Relaxed structures: Mn3Co

Superlattices of Mn3Co and Mn3Ni were built with (0001) interfaces. Each has n planes of Co and then n of Ni, and n was varied. Each stands free: its atoms and lattice relaxed, so the two kinds of layer share one in-plane lattice. The two pure crystals are given unstrained, in the same structure.

Mn6CoNi (P-6m2), 2 + 2 superlattice, relaxed in PBEsol (VASP):
{"group": "P-6m2", "cell": {"a": 2.444, "c": 31.613}, "sites": [["Co", "2g", 0, 0, 0.3756], ["Mn", "1a", 0, 0, 0], ["Mn", "1b", 0, 0, 0.5], ["Mn", "2g", 0, 0, 0.251], ["Mn", "2h", "1/3", "2/3", 0.0621], ["Mn", "2h", "1/3", "2/3", 0.1897], ["Mn", "2h", "1/3", "2/3", 0.3143], ["Mn", "2h", "1/3", "2/3", 0.4375], ["Ni", "2g", 0, 0, 0.1257]]}
